Relaxed structures: BiSb3Se2Te4

One point defect at a time was put into a sheet of BiSb3Se2Te4: Se vacancy (next to 2 Bi and 4 Sb); Se vacancy (next to 1 Bi and 5 Sb); Te vacancy (site 1 of 4). The perfect cell has 20 atoms. Its lattice was held, and the atoms relaxed.

A neutral Se vacancy (next to 2 Bi and 4 Sb) in a sheet of BiSb3Se2Te4, 20-atom cell, relaxed in PBE (GPAW):
19
Lattice="4.2468 7.3687 0 -8.4936 0 0 0 0 20.1129" pbc="T T F"
Te 0 2.47 6.494
Te -4.247 2.473 6.625
Te -2.094 6.167 6.556
Te 2.094 6.167 6.556
Sb -2.114 3.735 8.194
Sb 2.114 3.735 8.194
Sb 0 0.008 8.263
Sb 0 7.229 8.464
Se -6.349 1.232 10.036
Se -2.145 1.232 10.036
Se -4.247 4.922 9.981
Bi -2.007 6.122 11.707
Bi 2.007 6.122 11.707
Sb -4.247 2.45 11.853
Sb 0 2.444 11.908
Te 0 0.007 13.469
Te -4.247 0.061 13.595
Te -6.383 3.633 13.588
Te -2.11 3.633 13.588

A neutral Se vacancy (next to 1 Bi and 5 Sb) in a sheet of BiSb3Se2Te4, 20-atom cell, relaxed in PBE (GPAW):
19
Lattice="4.2468 7.3687 0 -8.4936 0 0 0 0 20.1129" pbc="T T F"
Te -4.253 2.427 6.505
Te 0.006 2.427 6.505
Te -2.123 6.141 6.554
Te 2.123 6.142 6.651
Sb -6.37 3.65 8.163
Sb -2.123 3.651 8.205
Sb -4.155 7.351 8.366
Sb -0.092 7.351 8.366
Se -2.123 1.221 10.049
Se -4.238 4.917 9.982
Se -0.009 4.917 9.982
Bi -2.123 6.336 11.612
Bi 2.123 6.133 11.826
Sb -4.251 2.403 11.883
Sb 0.004 2.403 11.883
Te -2.123 3.671 13.456
Te -4.276 0.052 13.592
Te 0.029 0.052 13.592
Te -6.37 3.608 13.61

A neutral Te vacancy (site 1 of 4) in a sheet of BiSb3Se2Te4, 20-atom cell, relaxed in PBE (GPAW):
19
Lattice="4.2468 7.3687 0 -8.4936 0 0 0 0 20.1129" pbc="T T F"
Te -4.303 2.469 6.53
Te 0.056 2.469 6.53
Te -2.123 6.15 6.533
Sb -2.123 3.657 8.12
Sb 2.123 3.992 8.087
Sb -4.236 7.333 8.31
Sb -0.011 7.333 8.31
Se -6.37 1.148 9.884
Se -4.256 4.895 10.009
Se 0.009 4.895 10.009
Se -2.123 1.227 10.062
Bi -2.123 6.145 11.814
Bi 2.123 6.122 11.808
Sb -4.236 2.422 11.912
Sb -0.011 2.422 11.912
Te -4.249 0.028 13.626
Te 0.002 0.028 13.626
Te -6.37 3.62 13.617
Te -2.123 3.594 13.599
